Relaxed structures: Zn4S3Se

A uniaxial stress strained Zn4S3Se along [11-20]. Positive strain is tensile. The atoms and the rest of the lattice relaxed, so that the only stress is the imposed one.

Zn4S3Se (P3m1), -2% uniaxial strain along [11-20], relaxed in PBEsol (VASP):
{"group": "Cm", "cell": {"a": 6.695, "b": 3.758, "c": 12.615, "beta": 90.03}, "sites": [["S", "2a", 0.1657, 0.5, 0.1925], ["S", "2a", 0.1677, 0.5, 0.6819], ["S", "2a", 0.3397, 0, 0.4375], ["Se", "2a", 0.4931, 0.5, 0.9355], ["Zn", "2a", 0.164, 0.5, 0.0095], ["Zn", "2a", 0.1695, 0.5, 0.4979], ["Zn", "2a", 0.3361, 0, 0.2531], ["Zn", "2a", 0.4975, 0.5, 0.7421]]}

Zn4S3Se (P3m1), -1% uniaxial strain along [11-20], relaxed in PBEsol (VASP):
{"group": "Cm", "cell": {"a": 6.669, "b": 3.796, "c": 12.592, "beta": 90.01}, "sites": [["S", "2a", 0.1663, 0.5, 0.1927], ["S", "2a", 0.1672, 0.5, 0.6821], ["S", "2a", 0.3366, 0, 0.4377], ["Se", "2a", 0.4963, 0.5, 0.9357], ["Zn", "2a", 0.165, 0.5, 0.0093], ["Zn", "2a", 0.1681, 0.5, 0.4977], ["Zn", "2a", 0.3349, 0, 0.2529], ["Zn", "2a", 0.4988, 0.5, 0.7418]]}

Zn4S3Se (P3m1), +1% uniaxial strain along [11-20], relaxed in PBEsol (VASP):
{"group": "Cm", "cell": {"a": 6.614, "b": 3.873, "c": 12.544, "beta": 90.01}, "sites": [["S", "2a", 0.1701, 0.5, 0.4382], ["S", "2a", 0.3331, 0, 0.1931], ["S", "2a", 0.3339, 0, 0.6825], ["Se", "2a", 0.4961, 0.5, 0.9362], ["Zn", "2a", 0.1683, 0.5, 0.2525], ["Zn", "2a", 0.3315, 0, 0.0088], ["Zn", "2a", 0.335, 0, 0.4973], ["Zn", "2a", 0.4988, 0.5, 0.7414]]}

Zn4S3Se (P3m1), +2% uniaxial strain along [11-20], relaxed in PBEsol (VASP):
{"group": "Cm", "cell": {"a": 6.587, "b": 3.911, "c": 12.52, "beta": 90.03}, "sites": [["S", "2a", 0.1735, 0.5, 0.4384], ["S", "2a", 0.3326, 0, 0.1933], ["S", "2a", 0.3344, 0, 0.6827], ["Se", "2a", 0.4924, 0.5, 0.9365], ["Zn", "2a", 0.1696, 0.5, 0.2523], ["Zn", "2a", 0.33, 0, 0.0086], ["Zn", "2a", 0.3367, 0, 0.497], ["Zn", "2a", 0.4976, 0.5, 0.7412]]}

Zn4S3Se (P3m1), +2% uniaxial strain along [11-20], other dimensions held, relaxed in PBEsol (VASP):
{"group": "Cm", "cell": {"a": 6.642, "b": 3.911, "c": 12.568, "beta": 90.0}, "sites": [["S", "2a", 0.1715, 0.5, 0.5616], ["S", "2a", 0.3329, 0, 0.8068], ["S", "2a", 0.3342, 0, 0.3173], ["Se", "2a", 0.4945, 0.5, 0.0634], ["Zn", "2a", 0.1687, 0.5, 0.7477], ["Zn", "2a", 0.3306, 0, 0.9915], ["Zn", "2a", 0.3358, 0, 0.5029], ["Zn", "2a", 0.4985, 0.5, 0.2587]]}
